Computed properties of BaAu2SiO3Se (P1)

This crystal was built from BaAu2SiS3Se (P1) by replacing S by O.

Method
Structure relaxed by r2SCAN in a DFT program. Also run on that structure: the hybrid HSE06. Relaxed separately: PBEsol and the machine-learned potential SevenNet-0.

Computing times, on virtual CPUs of a shared AMD EPYC server
Method | k-points | One run
r2SCAN | 5×5×5 | 2.1 min on 1 CPU
PBEsol | 5×5×5 | 77 s on 1 CPU
r2SCAN+D3(BJ)-ATM | 5×5×5 | 66 s on 1 CPU
HSE06 | 3×3×3 | 49 s on 1 CPU
HSEsol | 3×3×3 | 56 s on 1 CPU
SevenNet-0 | n/a | under 1 s on 1 CPU
One run is the wall time to compute the 8-atom cell from scratch, at fixed geometry with those k-points, plus any analysis of its bands, orbitals and charges, which differs between methods.

An atom moved by 2.2 Å as the cell relaxed, so its bonds may not be those that it was built with. The cell's proportions changed by 114% as it relaxed.

Properties
Property | r2SCAN | HSE06 | PBEsol | SevenNet-0
Band gap (eV) | 1.22 | 1.84 | 0.90 | n/a
Formation energy (eV/atom) | −1.619 | n/a | −1.482 | −1.494
Volume per atom (Å³) | 19.82 | n/a | 19.10 | 21.00
Mean static permittivity | 12.3 | n/a | 13.7 | n/a
Bulk modulus (GPa) | n/a | n/a | 38 | 20
Harmonic-mean electron mass (m_e) | 0.492 | n/a | 0.475 | n/a

In r2SCAN the gap is indirect.

Stability
At 0 K, r2SCAN finds no imaginary vibration at the zone centre, though SevenNet-0 finds it unstable, with imaginary vibration in a supercell of 64 atoms (down to 29i cm⁻¹).

Structure
The crystal is triclinic (P1). Its primitive cell in fractional coordinates:
a, b, c = 5.707, 5.702, 5.447 Å; α, β, γ = 82.51°, 98.59°, 67.55°
Si 0.9836 0.5232 0.5265
O 0.0846 0.7447 0.5982
O 0.7622 0.6541 0.2653
O 0.8867 0.4187 0.7683
Se 0.3117 0.1792 0.419
Ba 0.9167 0.9544 0.9817
Au 0.4844 0.5986 0.7223
Au 0.5251 0.4404 0.257

Ba has 3 O at 2.64 to 2.68 Å; Si has 3 O at 1.63 to 1.64 and 1 Se at 2.35 Å.